Computed properties of Y2WMoSi2C (Cm)

The starting structure is a calculated one from the Open Quantum Materials Database.

How was it computed?
We optimised the atoms and lattice with plane-wave r2SCAN in VASP, keeping the symmetry. We then ran the hybrid HSE06 (VASP) on the result. For comparison we relaxed it with PBEsol (VASP) and the machine-learned potential PET-OMAD-S.

Computing times, on virtual CPUs of a shared Intel Xeon server
Method | k-points | One run
r2SCAN (VASP) | 10×10×6 | not given
r2SCAN (GPAW) | 10×10×6 | 7.1 min on 8 CPUs
PBEsol (VASP) | 10×10×6 | not given
SCAN (VASP) | 10×10×6 | not given
HSE06 (VASP) | 8×8×6 | not given
PET-OMAD-S | n/a | under 1 s on 1 CPU
One run is the wall time to compute the 7-atom cell from scratch, at fixed geometry with those k-points, plus any analysis of its bands, orbitals and charges, which differs between methods. HSE06 (VASP) takes its exact exchange from every second k-point along each axis.

The formation energy's elemental references include diamond-cubic C. HSE06 tends to make a metal's bands too wide and its moments too large, so a GGA is often nearer to measurement. The density of states is a broadened average over interpolated bands, and can be 20% or more from the value at the Fermi level itself. The k-mesh alone can make changes of about 3% in the density of states, so its trend here is hardly resolved.

Where are the atoms?
The crystal is monoclinic (Cm). Its primitive cell in extended XYZ format, in Å:
7
Lattice="-3.2188 -1.9162 -4.5059 -3.2188 1.9162 -4.5059 7.1302 0 0.0044" pbc="T T T"
C -1.58 0 -5.163
Si 1.656 0 -3.99
Si 2.295 0 -6.367
Y 0.695 0 -9.001
Y 3.262 0 -1.346
Mo -2.317 0 -7.038
W -0.843 0 -3.309

What does the calculation predict?
Method | Formation energy (eV/atom) | Volume per atom (Å³) | Bulk modulus (GPa) | Density of states at E_F (states/eV per atom)
r2SCAN | −0.666 | 17.58 | n/a | 0.24
HSE06 | n/a | n/a | n/a | 0.15
PBEsol | −0.626 | 17.17 | n/a | 0.26
PET-OMAD-S | −0.605 | 17.13 | 142 | n/a

It has no band gap in r2SCAN, and the states at the Fermi level are mainly Mo d and W d. It has none in HSE06 either.

What is known of its stability?
At 0 K, PET-OMAD-S finds no imaginary vibration in a supercell of 56 atoms.